Relaxed structures: Ga3Al3N5P

One point defect at a time was put into Ga3Al3N5P: N vacancy (site 4 of 5); Ga vacancy (site 2 of 3). The perfect cell has 24 atoms. Its lattice was held, and the atoms relaxed.

Ga3Al3N5P (Pm), relaxed in r2SCAN:
{"group": "Pm", "cell": {"a": 5.623, "b": 3.257, "c": 8.005, "beta": 91.09}, "sites": [["Al", "1b", 0.1697, 0.5, 0.2954], ["Al", "1b", 0.5044, 0.5, 0.0094], ["Al", "1b", 0.7954, 0.5, 0.6759], ["Ga", "1a", 0.3646, 0, 0.694], ["Ga", "1a", 0.6695, 0, 0.3363], ["Ga", "1a", 0.9929, 0, 0.9894], ["N", "1a", 0.0028, 0, 0.2347], ["N", "1a", 0.3453, 0, 0.9387], ["N", "1a", 0.675, 0, 0.5893], ["N", "1b", 0.504, 0.5, 0.2457], ["N", "1b", 0.8143, 0.5, 0.9137], ["P", "1b", 0.1622, 0.5, 0.5775]]}

Ga3Al3N5P (Pm), relaxed in PBEsol:
{"group": "Pm", "cell": {"a": 5.622, "b": 3.257, "c": 8.01, "beta": 91.13}, "sites": [["Al", "1b", 0.1699, 0.5, 0.2945], ["Al", "1b", 0.5044, 0.5, 0.0097], ["Al", "1b", 0.7946, 0.5, 0.6759], ["Ga", "1a", 0.3655, 0, 0.6948], ["Ga", "1a", 0.67, 0, 0.3365], ["Ga", "1a", 0.9927, 0, 0.9892], ["N", "1a", 0.002, 0, 0.2345], ["N", "1a", 0.3445, 0, 0.9392], ["N", "1a", 0.675, 0, 0.5886], ["N", "1b", 0.505, 0.5, 0.2463], ["N", "1b", 0.8146, 0.5, 0.9138], ["P", "1b", 0.1619, 0.5, 0.5769]]}

Ga3Al3N5P (Pm), relaxed in r2SCAN+rVV10:
{"group": "Pm", "cell": {"a": 5.611, "b": 3.253, "c": 7.991, "beta": 91.13}, "sites": [["Al", "1b", 0.1696, 0.5, 0.2952], ["Al", "1b", 0.5044, 0.5, 0.0096], ["Al", "1b", 0.7952, 0.5, 0.6757], ["Ga", "1a", 0.3648, 0, 0.6943], ["Ga", "1a", 0.6697, 0, 0.3365], ["Ga", "1a", 0.9928, 0, 0.9892], ["N", "1a", 0.0025, 0, 0.2346], ["N", "1a", 0.3452, 0, 0.939], ["N", "1a", 0.675, 0, 0.5892], ["N", "1b", 0.5043, 0.5, 0.2459], ["N", "1b", 0.8143, 0.5, 0.9136], ["P", "1b", 0.1622, 0.5, 0.5773]]}

A neutral N vacancy (site 4 of 5) in Ga3Al3N5P (Pm), 24-atom cell, relaxed in r2SCAN:
23
Lattice="-5.6229 -3.2574 0.043 5.6229 -3.2574 -0.043 -0.0915 -3.2574 8.0043" pbc="T T T"
Al 2.826 -4.888 0.046
Al -2.797 -4.884 0.089
N -0.011 -6.515 1.88
N 2.811 -4.89 1.937
N 0.052 -3.257 1.852
N -2.812 -4.882 1.98
Al 0.936 -4.894 2.364
Al 0.936 -1.621 2.364
Ga -1.806 -3.257 2.632
Ga -1.899 -6.515 2.687
P 0.823 -4.962 4.638
N -1.98 -6.515 4.717
P -4.8 -4.81 4.681
Al 4.335 -4.834 5.412
Al -1.288 -4.939 5.455
Ga -3.743 -6.515 5.56
Ga 2.23 -6.515 5.558
N -1.118 -8.129 7.342
N -1.118 -4.9 7.342
N -3.781 -6.515 7.527
N 1.863 -6.515 7.523
Ga -0.082 -6.515 7.904
Ga -0.133 -3.257 7.928

A neutral N vacancy (site 4 of 5) in Ga3Al3N5P (Pm), 24-atom cell, relaxed in PBEsol:
23
Lattice="-5.6218 -3.2566 0.045 5.6218 -3.2566 -0.045 -0.0943 -3.2566 8.0099" pbc="T T T"
Al 2.829 -4.889 0.047
Al -2.793 -4.88 0.092
N -0.016 -6.513 1.878
N 2.817 -4.892 1.944
N 0.049 -3.257 1.855
N -2.805 -4.878 1.989
Al 0.936 -4.894 2.359
Al 0.936 -1.619 2.359
Ga -1.802 -3.257 2.646
Ga -1.897 -6.513 2.692
P 0.816 -4.973 4.638
N -1.988 -6.513 4.713
P -4.805 -4.797 4.683
Al 4.322 -4.842 5.408
Al -1.3 -4.928 5.453
Ga -3.747 -6.513 5.565
Ga 2.241 -6.513 5.573
N -1.116 -8.126 7.346
N -1.116 -4.9 7.346
N -3.786 -6.513 7.533
N 1.86 -6.513 7.534
Ga -0.085 -6.513 7.907
Ga -0.137 -3.257 7.929

A neutral N vacancy (site 4 of 5) in Ga3Al3N5P (Pm), 24-atom cell, relaxed in r2SCAN+rVV10:
23
Lattice="-5.6109 -3.2526 0.0445 5.6109 -3.2526 -0.0445 -0.0936 -3.2526 7.9905" pbc="T T T"
Al 2.821 -4.882 0.047
Al -2.79 -4.876 0.091
N 0.052 -3.253 1.848
N -0.013 -6.505 1.877
N 2.808 -4.885 1.935
N -2.803 -4.873 1.98
Al 0.934 -4.887 2.358
Al 0.934 -1.618 2.358
Ga -1.8 -3.253 2.633
Ga -1.894 -6.505 2.684
P 0.818 -4.956 4.63
N -1.979 -6.505 4.707
P -4.792 -4.802 4.674
Al -1.291 -4.927 5.442
Al 4.32 -4.831 5.397
Ga 2.224 -6.505 5.55
Ga -3.737 -6.505 5.553
N -1.117 -8.118 7.328
N -1.117 -4.893 7.328
N -3.775 -6.505 7.516
N 1.857 -6.505 7.512
Ga -0.085 -6.505 7.888
Ga -0.135 -3.253 7.913

A neutral Ga vacancy (site 2 of 3) in Ga3Al3N5P (Pm), 24-atom cell, spin-polarized, relaxed in r2SCAN:
23
Lattice="-5.6229 -3.2574 0.043 5.6229 -3.2574 -0.043 -0.0915 -3.2574 8.0043" pbc="T T T"
Al 2.78 -4.897 0.018
Al -2.843 -4.875 0.061
N -0.035 -6.515 1.864
N 2.795 -4.905 1.925
N 0.045 -3.257 1.934
N -2.828 -4.867 1.968
Al 0.93 -4.924 2.416
Al 0.93 -1.591 2.416
Ga 3.699 -3.257 2.615
Ga -1.843 -3.257 2.697
N -1.55 -3.257 4.593
P 0.989 -7.669 4.741
N -1.957 -6.515 4.68
P 0.989 -5.361 4.741
Al 4.421 -4.879 5.331
Al -1.202 -4.893 5.374
Ga -3.676 -6.515 5.542
N -1.179 -8.139 7.3
N -1.179 -4.89 7.3
N -3.834 -6.515 7.489
N 1.751 -6.515 7.663
Ga -0.187 -6.515 7.934
Ga 5.431 -6.515 7.866

A neutral Ga vacancy (site 2 of 3) in Ga3Al3N5P (Pm), 24-atom cell, spin-polarized, relaxed in PBEsol:
23
Lattice="-5.6218 -3.2566 0.045 5.6218 -3.2566 -0.045 -0.0943 -3.2566 8.0099" pbc="T T T"
Al 2.765 -4.86 0.01
Al 2.765 -1.653 0.01
N -0.043 -6.513 1.868
N 2.797 -4.907 1.934
N -2.825 -4.862 1.979
N 0.028 -3.257 1.952
Al 0.926 -4.917 2.402
Al 0.926 -1.596 2.402
Ga 3.694 -3.257 2.6
Ga -1.848 -3.257 2.678
N -1.583 -3.257 4.597
P 1.005 -7.66 4.735
N -1.952 -6.513 4.683
P 1.005 -5.366 4.735
Al -1.218 -4.887 5.403
Al 4.403 -4.883 5.358
Ga -3.678 -6.513 5.579
N -1.172 -8.133 7.315
N -1.172 -4.893 7.315
N -3.839 -6.513 7.508
N 1.758 -6.513 7.622
Ga -0.141 -6.513 7.934
Ga 5.427 -6.513 7.87

A neutral Ga vacancy (site 2 of 3) in Ga3Al3N5P (Pm), 24-atom cell, spin-polarized, relaxed in r2SCAN+rVV10:
23
Lattice="-5.6109 -3.2526 0.0445 5.6109 -3.2526 -0.0445 -0.0936 -3.2526 7.9905" pbc="T T T"
Al 2.77 -4.885 0.015
Al 2.77 -1.621 0.015
N -0.037 -6.505 1.863
N 2.788 -4.898 1.921
N 0.042 -3.253 1.934
N -2.822 -4.86 1.966
Al 0.926 -4.916 2.411
Al 0.926 -1.589 2.411
Ga 3.691 -3.253 2.607
Ga -1.842 -3.253 2.688
N -1.554 -3.253 4.585
P 0.993 -7.656 4.735
N -1.952 -6.505 4.671
P 0.993 -5.354 4.735
Al 4.409 -4.872 5.323
Al -1.202 -4.886 5.368
Ga -3.669 -6.505 5.539
N -1.178 -8.127 7.289
N -1.178 -4.884 7.289
N -3.83 -6.505 7.479
N 1.745 -6.505 7.638
Ga -0.184 -6.505 7.918
Ga 5.417 -6.505 7.851
